Relaxed structures: Ga2SiGeO6

Hydrostatic pressure was applied to Ga2SiGeO6. The atoms and the lattice relaxed at each pressure.

Ga2SiGeO6 (P31m), relaxed in TPSS (VASP):
{"group": "P31m", "cell": {"a": 4.96, "c": 5.8}, "sites": [["Ga", "2b", "1/3", "2/3", 0.0001], ["Ge", "1a", 0, 0, 0.6892], ["O", "3c", 0, 0.3207, 0.1962], ["O", "3c", 0, 0.6583, 0.816], ["Si", "1a", 0, 0, 0.2739]]}

Ga2SiGeO6 (P31m), at 3 GPa, relaxed in HSE06 (VASP):
{"group": "P31m", "cell": {"a": 4.882, "c": 5.703}, "sites": [["Ga", "2b", "1/3", "2/3", 0.0002], ["Ge", "1a", 0, 0, 0.6905], ["O", "3c", 0, 0.3213, 0.1962], ["O", "3c", 0, 0.6624, 0.8138], ["Si", "1a", 0, 0, 0.2792]]}

Ga2SiGeO6 (P31m), at 3 GPa, relaxed in PBEsol (VASP):
{"group": "P31m", "cell": {"a": 4.896, "c": 5.689}, "sites": [["Ga", "2b", "1/3", "2/3", 0.0004], ["Ge", "1a", 0, 0, 0.6903], ["O", "3c", 0, 0.3238, 0.1981], ["O", "3c", 0, 0.6595, 0.812], ["Si", "1a", 0, 0, 0.2784]]}

Ga2SiGeO6 (P31m), at 3 GPa, relaxed in r2SCAN (VASP):
{"group": "P31m", "cell": {"a": 4.886, "c": 5.701}, "sites": [["Ga", "2b", "1/3", "2/3", 0.0007], ["Ge", "1a", 0, 0, 0.6893], ["O", "3c", 0, 0.3218, 0.197], ["O", "3c", 0, 0.6608, 0.813], ["Si", "1a", 0, 0, 0.2794]]}

Ga2SiGeO6 (P31m), at 6 GPa, relaxed in HSE06 (VASP):
{"group": "P31m", "cell": {"a": 4.858, "c": 5.652}, "sites": [["Ga", "2b", "1/3", "2/3", 0.0005], ["Ge", "1a", 0, 0, 0.6898], ["O", "3c", 0, 0.3225, 0.1976], ["O", "3c", 0, 0.6614, 0.8121], ["Si", "1a", 0, 0, 0.2801]]}

Ga2SiGeO6 (P31m), at 6 GPa, relaxed in PBEsol (VASP):
{"group": "P31m", "cell": {"a": 4.871, "c": 5.634}, "sites": [["Ga", "2b", "1/3", "2/3", 0.0007], ["Ge", "1a", 0, 0, 0.6896], ["O", "3c", 0, 0.325, 0.1998], ["O", "3c", 0, 0.6583, 0.8101], ["Si", "1a", 0, 0, 0.2793]]}

Ga2SiGeO6 (P31m), at 6 GPa, relaxed in r2SCAN (VASP):
{"group": "P31m", "cell": {"a": 4.863, "c": 5.65}, "sites": [["Ga", "2b", "1/3", "2/3", 0.0009], ["Ge", "1a", 0, 0, 0.6886], ["O", "3c", 0, 0.323, 0.1985], ["O", "3c", 0, 0.6598, 0.8113], ["Si", "1a", 0, 0, 0.2803]]}

Ga2SiGeO6 (P31m), at 9 GPa, relaxed in HSE06 (VASP):
{"group": "P31m", "cell": {"a": 4.836, "c": 5.604}, "sites": [["Ga", "2b", "1/3", "2/3", 0.0007], ["Ge", "1a", 0, 0, 0.6892], ["O", "3c", 0, 0.3236, 0.199], ["O", "3c", 0, 0.6603, 0.8105], ["Si", "1a", 0, 0, 0.2808]]}

Ga2SiGeO6 (P31m), at 9 GPa, relaxed in PBEsol (VASP):
{"group": "P31m", "cell": {"a": 4.848, "c": 5.583}, "sites": [["Ga", "2b", "1/3", "2/3", 0.001], ["Ge", "1a", 0, 0, 0.689], ["O", "3c", 0, 0.3262, 0.2013], ["O", "3c", 0, 0.6572, 0.8084], ["Si", "1a", 0, 0, 0.28]]}

Ga2SiGeO6 (P31m), at 9 GPa, relaxed in r2SCAN (VASP):
{"group": "P31m", "cell": {"a": 4.841, "c": 5.603}, "sites": [["Ga", "2b", "1/3", "2/3", 0.0011], ["Ge", "1a", 0, 0, 0.688], ["O", "3c", 0, 0.3241, 0.1999], ["O", "3c", 0, 0.6588, 0.8097], ["Si", "1a", 0, 0, 0.281]]}

Ga2SiGeO6 (P31m), at 12 GPa, relaxed in HSE06 (VASP):
{"group": "P31m", "cell": {"a": 4.815, "c": 5.561}, "sites": [["Ga", "2b", "1/3", "2/3", 0.001], ["Ge", "1a", 0, 0, 0.6888], ["O", "3c", 0, 0.3247, 0.2003], ["O", "3c", 0, 0.6593, 0.8091], ["Si", "1a", 0, 0, 0.2814]]}

Ga2SiGeO6 (P31m), at 12 GPa, relaxed in PBEsol (VASP):
{"group": "P31m", "cell": {"a": 4.827, "c": 5.536}, "sites": [["Ga", "2b", "1/3", "2/3", 0.0012], ["Ge", "1a", 0, 0, 0.6886], ["O", "3c", 0, 0.3274, 0.2028], ["O", "3c", 0, 0.6562, 0.8067], ["Si", "1a", 0, 0, 0.2805]]}

Ga2SiGeO6 (P31m), at 12 GPa, relaxed in r2SCAN (VASP):
{"group": "P31m", "cell": {"a": 4.821, "c": 5.56}, "sites": [["Ga", "2b", "1/3", "2/3", 0.0013], ["Ge", "1a", 0, 0, 0.6876], ["O", "3c", 0, 0.3251, 0.2012], ["O", "3c", 0, 0.6579, 0.8082], ["Si", "1a", 0, 0, 0.2816]]}

Ga2SiGeO6 (P31m), at 12 GPa, relaxed in TPSS (VASP):
{"group": "P31m", "cell": {"a": 4.859, "c": 5.577}, "sites": [["Ga", "2b", "1/3", "2/3", 0.0017], ["Ge", "1a", 0, 0, 0.6867], ["O", "3c", 0, 0.3257, 0.2025], ["O", "3c", 0, 0.6535, 0.8082], ["Si", "1a", 0, 0, 0.2778]]}
